Computed properties of KCdFBrCl (Cm)

KCdFBrCl was derived from KCdFCl2 (P21/m) by replacing 50% of the Cl by Br in an ordered pattern, then rearranging the Br and Cl atoms into a pattern of space group Cm.

Method
The geometry is from r2SCAN (VASP, 520 eV cutoff) under symmetry constraints. Single-point runs followed with the hybrid HSE06 (VASP). Values from PBEsol (GPAW) follow a separate relaxation.

Computing times, on virtual CPUs of a shared Intel Xeon server
Method | k-points | One run
r2SCAN (VASP) | 3×3×3 | not given
r2SCAN (GPAW) | 3×3×3 | 42 min on 8 CPUs
PBEsol (GPAW) | 3×3×3 | 3.7 min on 8 CPUs
MS-PBEl (VASP) | 3×3×3 | not given
LC-ωPBE (VASP) | 2×2×2 | not given
HSE06 (VASP) | 2×2×2 | not given
One run is the wall time to compute the 20-atom cell from scratch, at fixed geometry with those k-points, plus any analysis of its bands, orbitals and charges, which differs between methods.

The formation energy's elemental references include the Br2 molecule.

Properties
Method | Band gap (eV) | Formation energy (eV/atom) | Volume per atom (Å³) | Harmonic-mean electron mass (m_e)
r2SCAN | 4.04 | −1.980 | 26.06 | 0.447
HSE06 | 4.72 | n/a | n/a | n/a
PBEsol | 3.45 | −1.767 | 25.87 | 0.425

In r2SCAN the gap is indirect; the valence edge is mainly Br p. LC-ωPBE typically makes a semiconductor's gap 4.5 eV too wide. The hybrid LC-ωPBE in the program VASP disagrees on the band gap, giving 9.97 eV.

Stability
At 0 K, the machine-learned potential PET-MAD-S 1.6 finds no imaginary vibration in a supercell of 80 atoms.

Structure
The crystal is monoclinic, Cm (No. 8), with a = 14.752 Å, b = 8.108 Å, c = 9.849 Å, β = 117.8°. Its sites are F 4b (0.1690, 0.249, 0.660), 2a (0.5841, 0, 0.344), 2a (0.0851, 0, 0.345); Cl 4b (0.2670, 0.251, 0.347), 2a (0.4850, 0, 0.648), 2a (0.7280, 0, 0.993); Br 2a (0.9779, 0, 0.644), 4b (0.0102, 0.251, 0.005), 2a (0.2419, 0, 0.999); K 4b (0.4958, 0.249, 0.384), 2a (0.7502, 0, 0.613), 2a (0.2569, 0, 0.615); Cd 4b (0.1043, 0.254, 0.817), 2a (0.6494, 0, 0.187), 2a (0.1489, 0, 0.187).